Relaxed structures from a DFT study of La on Hf's site in HfO2 (P42/nmc)

They can include metastable forms and reference structures, such as a clean host or a free molecule. Learned potentials proposed many of the starting structures, and made any amorphous part.

A periodic cell (Hf19LaO40, charge -2, net moment 1 μB), relaxed in DD-RSH-CAM:
60
Lattice="3.5764 7.1528 -5.2019 3.5764 7.1528 5.2019 7.1528 -3.5764 -5.2019" pbc="T T T"
O 9.893 2.393 -8.143
O 8.231 4.448 -7.632
Hf 6.33 4.443 -6.534
Hf 9.834 4.558 -6.378
O 6.55 2.604 -5.727
O 9.614 2.73 -5.597
O 13.588 9.793 -5.486
O 6.316 6.221 -5.43
O 9.853 6.357 -5.427
O 8.073 0.787 -4.969
O 8.065 4.55 -4.976
O 8.014 8.005 -4.975
O 11.464 8.222 -5.017
O 4.78 4.359 -4.859
Hf 8.024 2.664 -4.055
Hf 4.504 6.161 -3.972
Hf 11.575 6.452 -3.97
Hf 8.045 9.841 -4.02
Hf 8.057 6.288 -3.884
Hf 8.03 -0.953 -3.842
Hf 11.672 9.846 -3.796
Hf 4.326 2.7 -3.729
O 9.833 10.297 -3.109
O 6.259 2.597 -3.015
O 6.174 -0.684 -2.862
O 9.78 2.662 -2.926
O 6.261 6.175 -2.851
O 2.493 2.73 -2.765
O 9.867 6.099 -2.815
O 6.295 9.958 -2.838
O 8.02 4.324 -2.47
O 8.318 8.208 -2.538
O 8.033 0.903 -2.37
O 4.268 8.116 -2.383
O 11.46 8.1 -2.422
O 4.376 1.125 -2.281
O 4.483 4.335 -2.253
O 8.062 11.832 -2.211
Hf 6.201 0.974 -1.407
Hf 9.757 4.387 -1.406
Hf 6.335 4.5 -1.366
Hf 6.221 11.67 -1.409
La 6.326 8.042 -1.257
Hf 2.66 0.847 -1.204
Hf 2.648 4.457 -1.242
Hf 9.808 7.839 -1.195
O 5.967 2.767 -0.42
O 2.708 2.641 -0.235
O 10.011 6.059 -0.157
O 6.221 10.094 -0.064
O 6.137 6.034 -0.032
O 8.099 4.324 0.123
O 8.214 8.078 0.347
O 1.126 0.836 0.395
O 4.104 4.56 0.389
O 4.361 8.083 0.399
Hf 8.077 6.136 1.166
Hf 4.573 6.254 1.463
O 6.428 6.256 2.414
O 4.475 7.796 3.012

A periodic cell (Hf19LaO40, net moment 1 μB), relaxed in DD-RSH-CAM:
60
Lattice="3.5764 7.1528 -5.2019 3.5764 7.1528 5.2019 7.1528 -3.5764 -5.2019" pbc="T T T"
O 9.833 2.491 -8.127
O 8.159 4.513 -7.578
Hf 6.3 4.452 -6.478
Hf 9.837 4.48 -6.417
O 6.361 2.631 -5.543
O 9.703 2.679 -5.538
O 6.328 6.261 -5.475
O 9.812 6.296 -5.468
O 13.486 9.819 -5.465
O 8.059 0.834 -4.965
O 8.049 4.473 -4.964
O 8.038 8.01 -4.981
O 11.456 8.159 -4.958
O 4.663 4.446 -4.882
Hf 8.07 2.646 -3.973
Hf 4.468 6.253 -3.953
Hf 8.095 -0.935 -3.905
Hf 8.075 6.235 -3.934
Hf 11.592 6.378 -3.94
Hf 8.108 9.712 -3.921
Hf 11.641 9.892 -3.889
Hf 4.391 2.689 -3.821
O 6.287 -0.699 -2.859
O 6.292 2.702 -2.924
O 9.813 2.704 -2.89
O 9.868 6.129 -2.851
O 6.266 6.152 -2.9
O 6.314 9.933 -2.862
O 9.853 10.097 -2.941
O 2.577 2.676 -2.807
O 4.267 8.055 -2.485
O 8.262 8.071 -2.492
O 8.083 4.452 -2.394
O 11.527 8.058 -2.383
O 8.081 0.957 -2.341
O 4.475 1.052 -2.322
O 4.437 4.338 -2.28
O 8.087 11.827 -2.249
Hf 6.304 4.397 -1.464
Hf 9.847 4.442 -1.353
Hf 6.284 11.666 -1.357
Hf 2.714 0.892 -1.272
Hf 6.273 0.933 -1.343
Hf 2.607 4.462 -1.342
La 6.238 8.011 -1.272
Hf 9.854 7.971 -1.225
O 6.076 2.756 -0.302
O 2.716 2.69 -0.23
O 9.89 6.192 -0.233
O 5.886 5.897 -0.15
O 6.244 10.052 -0.095
O 0.997 0.883 0.244
O 8.097 4.47 0.203
O 8.107 7.992 0.302
O 4.353 8.089 0.334
O 4.186 4.507 0.392
Hf 8.157 6.2 1.351
Hf 4.543 6.335 1.462
O 6.391 6.346 2.351
O 4.503 7.915 2.92
